Hexagonal BaRh3B2 from first principles

The starting structure is a calculated one, made by putting other elements into a structure from the Materials Project or the Crystallography Open Database and relaxing it with the learned potential PET-OMat.

Structure relaxed by r2SCAN in our DFT code. Relaxed separately: PBEsol (our DFT code).

Computing times, on virtual CPUs of a shared AMD EPYC server
Method | k-points | One run
r2SCAN (our DFT code) | 7×7×12 | 46 s on 1 CPU
PBEsol (our DFT code) | 7×7×12 | 34 s on 1 CPU
TM (VASP) | 7×7×12 | not given
r2SCAN+SOC (our DFT code) | 7×7×12 | 77 s on 1 CPU
HSE06 (our DFT code) | 6×6×10 | 64 s on 4 CPUs
One run is the wall time to compute the 6-atom cell from scratch, at fixed geometry with those k-points, plus any analysis of its bands, orbitals and charges, which differs between methods.

The plasma energy is the unscreened one, from the bands' slopes on the Fermi surface, which was sampled on a fine grid of its own, and not on the k-mesh. It is not the plasmon's energy, which is shifted by transitions between bands. Among metals that have been measured, Drude fits to optical data mostly come within 10% of such values for simple and noble metals. They are up to about 40% lower for transition metals and their compounds, and lower still for strongly correlated ones. The mean over directions is a root mean square. The product ρλ of resistivity and mean free path follows from the Fermi surface alone, which was sampled on a fine grid of its own, and not on the k-mesh. It assumes one mean free path λ for all electrons, and gives neither ρ nor λ by itself. The smaller it is, the less resistivity a thin film's or wire's surfaces add. As a guide to real films it is rough: among metals that have been measured, fits to resistivity against thickness match it for some, and are larger for most, at times tenfold. The mean over directions is a harmonic one, and can be far from the value in any one direction: here the values in the basal plane and along c differ by a factor of up to 1.9.

data_BaRh3B2
_symmetry_space_group_name_H-M 'P6/mmm'
_symmetry_Int_Tables_number 191
_cell_length_a 5.741
_cell_length_b 5.741
_cell_length_c 2.96
_cell_angle_alpha 90
_cell_angle_beta 90
_cell_angle_gamma 120
loop_
_atom_site_label
_atom_site_fract_x
_atom_site_fract_y
_atom_site_fract_z
B1 0.3333 0.6667 0
Rh1 0 0.5 0.5
Ba1 0 0 0

Property | r2SCAN | PBEsol
Formation energy (eV/atom) | −0.485 | −0.470
Volume per atom (Å³) | 14.08 | 13.75
Drude plasma energy (mean over directions), in eV | 3.68 | 3.65
Resistivity times mean free path, ρλ (mean over directions), in 10⁻¹⁶ Ω m² | 20.1 | 19.6

It has no band gap in r2SCAN. It has none in HSE06 either.

At 0 K, PBEsol finds no imaginary vibration in a supercell of 96 atoms.